Relaxed structures: Ba3Zn4Si4

One point defect at a time was put into Ba3Zn4Si4: Si-on-Zn antisite (4-fold site); Zn vacancy (3-fold site); Zn interstitial. The perfect cell has 33 atoms. Its lattice was held, and the atoms relaxed.

Ba3Zn4Si4 (Immm), relaxed in r2SCAN:
{"group": "Immm", "cell": {"a": 4.37, "b": 4.795, "c": 25.042}, "sites": [["Ba", "2a", 0, 0, 0], ["Ba", "4j", 0, 0.5, 0.348], ["Si", "4i", 0, 0, 0.451], ["Si", "4j", 0, 0.5, 0.1966], ["Zn", "4i", 0, 0, 0.2526], ["Zn", "4j", 0, 0.5, 0.0964]]}

Ba3Zn4Si4 (Immm), relaxed in PBEsol:
{"group": "Immm", "cell": {"a": 4.342, "b": 4.675, "c": 24.802}, "sites": [["Ba", "2a", 0, 0, 0], ["Ba", "4j", 0, 0.5, 0.3479], ["Si", "4i", 0, 0, 0.4509], ["Si", "4j", 0, 0.5, 0.1967], ["Zn", "4i", 0, 0, 0.2514], ["Zn", "4j", 0, 0.5, 0.0965]]}

Ba3Zn4Si4 (Immm), relaxed in r2SCAN+D3(BJ):
{"group": "Immm", "cell": {"a": 4.349, "b": 4.746, "c": 24.917}, "sites": [["Ba", "2a", 0, 0, 0], ["Ba", "4j", 0, 0.5, 0.3482], ["Si", "4i", 0, 0, 0.451], ["Si", "4j", 0, 0.5, 0.1967], ["Zn", "4i", 0, 0, 0.2522], ["Zn", "4j", 0, 0.5, 0.0965]]}

A neutral Si-on-Zn antisite (4-fold site) in Ba3Zn4Si4 (Immm), 33-atom cell, relaxed in r2SCAN:
33
Lattice="-4.37 4.7949 0 8.7401 4.7949 0 -2.185 2.3975 -12.5212" pbc="T T T"
Ba -2.18 2.4 -12.514
Ba -2.185 7.192 -12.506
Ba 2.18 7.19 -12.514
Si -4.362 4.792 -11.297
Si 0 4.795 -11.275
Si -0.008 9.593 -11.297
Zn -2.179 4.81 -10.086
Zn 2.179 4.78 -10.086
Zn 2.185 9.59 -10.126
Ba 4.37 7.192 -8.752
Ba -4.336 7.184 -8.715
Ba -0.034 7.201 -8.715
Si 2.185 9.59 -7.614
Si -2.19 4.772 -7.536
Si 2.19 4.818 -7.536
Zn 0 4.795 -6.301
Zn 4.394 4.87 -6.312
Si -2.185 7.192 -6.273
Zn 4.346 9.515 -6.312
Zn 6.562 7.129 -6.248
Zn 2.178 7.255 -6.248
Si 0.07 2.372 -4.967
Si -0.07 7.218 -4.967
Si 4.37 7.192 -4.912
Ba -2.166 4.744 -3.789
Ba 2.166 4.846 -3.789
Ba 6.555 4.795 -3.788
Zn 0.036 2.393 -2.413
Zn -0.036 7.196 -2.413
Zn 4.37 7.192 -2.4
Si -2.174 2.391 -1.235
Si 2.185 2.397 -1.211
Si 2.174 7.199 -1.235

A neutral Si-on-Zn antisite (4-fold site) in Ba3Zn4Si4 (Immm), 33-atom cell, relaxed in PBEsol:
33
Lattice="-4.3418 4.6752 0 8.6838 4.6753 0 -2.1709 2.3376 -12.4011" pbc="T T T"
Ba -2.169 2.342 -12.395
Ba -2.171 7.013 -12.392
Ba 2.169 7.008 -12.395
Si -4.336 4.679 -11.188
Si 0 4.675 -11.169
Si -0.006 9.347 -11.188
Zn -2.168 4.698 -9.989
Zn 2.168 4.653 -9.989
Zn 2.171 9.35 -10.028
Ba 4.342 7.013 -8.661
Ba -4.321 7.012 -8.636
Ba -0.021 7.014 -8.636
Si -2.179 4.667 -7.466
Si 2.179 4.683 -7.466
Si 2.171 9.35 -7.541
Zn 0 4.675 -6.209
Zn 4.368 4.733 -6.216
Si -2.171 7.013 -6.234
Zn 6.514 6.959 -6.206
Zn 2.17 7.067 -6.206
Zn 4.316 9.293 -6.216
Si 0.054 2.312 -4.922
Si -0.054 7.039 -4.922
Si 4.342 7.013 -4.866
Ba -2.154 4.639 -3.755
Ba 2.154 4.712 -3.755
Ba 6.513 4.675 -3.748
Zn 0.028 2.337 -2.396
Zn -0.028 7.013 -2.396
Zn 4.342 7.013 -2.379
Si -2.163 2.335 -1.224
Si 2.171 2.338 -1.204
Si 2.163 7.016 -1.224

A neutral Zn vacancy (3-fold site) in Ba3Zn4Si4 (Immm), 33-atom cell, relaxed in r2SCAN:
32
Lattice="-4.37 4.7949 0 8.7401 4.7949 0 -2.185 2.3975 -12.5212" pbc="T T T"
Ba -2.185 2.397 -12.451
Si -4.37 4.795 -11.31
Si -0.075 4.861 -11.305
Si 0.075 9.524 -11.305
Zn 2.185 4.795 -10.127
Zn -2.228 4.863 -10.073
Zn 2.228 9.522 -10.073
Ba -4.389 7.224 -8.696
Ba 0 7.192 -8.747
Ba 4.389 7.16 -8.696
Si -2.208 4.791 -7.578
Si 2.185 4.795 -7.618
Si 2.208 9.594 -7.578
Zn 4.372 4.716 -6.346
Zn -4.37 4.795 -6.281
Zn -0.002 4.874 -6.346
Zn -2.185 2.397 -6.153
Zn -2.182 7.218 -6.216
Zn 2.182 7.166 -6.216
Si 0 7.192 -5.019
Si -0.008 2.402 -4.911
Si 4.378 7.188 -4.911
Ba 6.516 4.701 -3.767
Ba 2.185 4.795 -3.772
Ba -2.146 4.889 -3.767
Zn -0.059 2.397 -2.415
Zn 4.429 7.193 -2.415
Si -2.185 2.397 -1.208
Si 2.005 2.433 -1.16
Si 2.365 7.156 -1.16
Ba 4.415 4.636 -0.15
Ba -0.045 4.954 -0.15

A neutral Zn vacancy (3-fold site) in Ba3Zn4Si4 (Immm), 33-atom cell, relaxed in PBEsol:
32
Lattice="-4.3418 4.6752 0 8.6838 4.6753 0 -2.1709 2.3376 -12.4011" pbc="T T T"
Ba -2.171 2.338 -12.316
Si -4.342 4.675 -11.196
Si -0.068 4.755 -11.193
Si 0.068 9.271 -11.193
Zn 2.171 4.675 -10.03
Zn -2.21 4.765 -9.98
Zn 2.21 9.261 -9.98
Ba -4.361 7.04 -8.618
Ba 0 7.013 -8.648
Ba 4.361 6.986 -8.618
Si -2.19 4.676 -7.499
Si 2.171 4.675 -7.535
Si 2.19 9.349 -7.499
Zn 4.342 4.633 -6.245
Zn -4.342 4.675 -6.197
Zn 0 4.717 -6.245
Zn -2.165 7.031 -6.178
Zn 2.165 6.995 -6.178
Zn -2.171 2.338 -6.134
Si -0.008 2.347 -4.872
Si 0 7.013 -4.934
Si 4.35 7.003 -4.872
Ba 6.482 4.596 -3.736
Ba 2.171 4.675 -3.74
Ba -2.14 4.755 -3.736
Zn -0.06 2.326 -2.398
Zn 4.402 7.025 -2.398
Si -2.171 2.338 -1.201
Si 2.001 2.374 -1.162
Si 2.341 6.977 -1.162
Ba 4.393 4.517 -0.165
Ba -0.051 4.834 -0.165

A neutral Zn interstitial in Ba3Zn4Si4 (Immm), 33-atom cell, relaxed in r2SCAN:
34
Lattice="-4.37 4.7949 0 8.7401 4.7949 0 -2.185 2.3975 -12.5212" pbc="T T T"
Ba 1.746 7.243 -12.228
Si -0.093 4.725 -11.312
Si 4.328 9.523 -11.299
Si -0.114 9.729 -11.277
Zn -2.228 4.76 -10.146
Zn 2.112 4.781 -10.119
Zn 2.153 9.627 -10.079
Ba -4.371 7.19 -8.75
Ba -0.018 7.191 -8.723
Ba 4.351 7.189 -8.744
Si -2.138 4.822 -7.662
Si 2.15 4.757 -7.652
Si 2.185 9.584 -7.631
Zn -4.272 4.796 -6.458
Zn 4.298 4.783 -6.399
Zn -2.169 2.574 -6.268
Zn 0.005 4.809 -6.306
Zn 2.173 6.991 -6.262
Zn -2.184 7.217 -6.21
Si 0.012 2.446 -4.963
Si 4.388 7.143 -5.005
Si -0.007 7.174 -4.954
Ba 2.266 9.566 -4.318
Ba -2.205 4.794 -3.791
Ba 2.206 4.813 -3.751
Zn -0.007 2.362 -2.468
Zn 4.397 6.977 -2.466
Zn -0.014 7.413 -2.429
Zn 5.886 4.788 -1.66
Si 2.133 2.379 -1.246
Si 6.562 7.103 -1.227
Si 2.169 7.283 -1.214
Ba -0.079 4.822 -0.064
Ba 4.402 9.518 -0.025

A neutral Zn interstitial in Ba3Zn4Si4 (Immm), 33-atom cell, relaxed in PBEsol:
34
Lattice="-4.3418 4.6752 0 8.6838 4.6753 0 -2.1709 2.3376 -12.4011" pbc="T T T"
Ba 1.717 7.066 -12.113
Si -0.087 4.588 -11.204
Si 4.294 9.259 -11.194
Si -0.116 9.536 -11.179
Zn -2.218 4.653 -10.052
Zn 2.099 4.64 -10.029
Zn 2.129 9.399 -9.98
Ba -4.351 7.006 -8.668
Ba -0.017 7.009 -8.659
Ba 4.316 7.014 -8.659
Si 2.131 4.635 -7.584
Si -2.133 4.707 -7.594
Si 2.163 9.343 -7.538
Zn -4.248 4.678 -6.347
Zn 4.258 4.651 -6.309
Zn -2.16 2.468 -6.243
Zn -0.003 4.686 -6.237
Zn 2.15 6.86 -6.238
Zn -2.17 7.019 -6.194
Si 4.351 6.973 -4.955
Si 0.01 2.368 -4.927
Si -0.014 7.003 -4.905
Ba 2.23 9.328 -4.24
Ba -2.189 4.667 -3.766
Ba 2.172 4.691 -3.74
Zn -0.005 2.288 -2.452
Zn 4.366 6.821 -2.447
Zn -0.014 7.227 -2.403
Zn 5.958 4.684 -1.545
Si 2.129 2.31 -1.24
Si 6.524 6.997 -1.226
Si 2.163 7.051 -1.219
Ba -0.061 4.693 -0.064
Ba 4.395 9.286 -0.008

A neutral Zn interstitial in Ba3Zn4Si4 (Immm), 33-atom cell, relaxed in r2SCAN+D3(BJ):
34
Lattice="-4.3494 4.7461 0 8.6988 4.7461 0 -2.1747 2.3731 -12.4583" pbc="T T T"
Ba 1.733 7.17 -12.16
Si -0.093 4.67 -11.254
Si 4.306 9.426 -11.243
Si -0.116 9.64 -11.22
Zn -2.219 4.714 -10.094
Zn 2.102 4.724 -10.067
Zn 2.142 9.536 -10.027
Ba -4.35 7.113 -8.711
Ba -0.014 7.118 -8.691
Ba 4.331 7.117 -8.7
Si 2.141 4.707 -7.614
Si -2.127 4.775 -7.625
Si 2.175 9.487 -7.586
Zn -4.248 4.742 -6.411
Zn 4.278 4.725 -6.353
Zn 0.006 4.76 -6.27
Zn -2.155 2.533 -6.248
Zn 2.162 6.931 -6.24
Zn -2.171 7.138 -6.193
Si 4.369 7.072 -4.979
Si 0.016 2.419 -4.94
Si -0.006 7.105 -4.929
Ba 2.26 9.468 -4.281
Ba -2.191 4.743 -3.769
Ba 2.192 4.766 -3.732
Zn -0.007 2.336 -2.458
Zn 4.373 6.909 -2.456
Zn -0.016 7.34 -2.418
Zn 5.845 4.744 -1.649
Si 2.124 2.353 -1.241
Si 6.53 7.045 -1.224
Si 2.159 7.202 -1.211
Ba -0.075 4.77 -0.067
Ba 4.377 9.424 -0.027
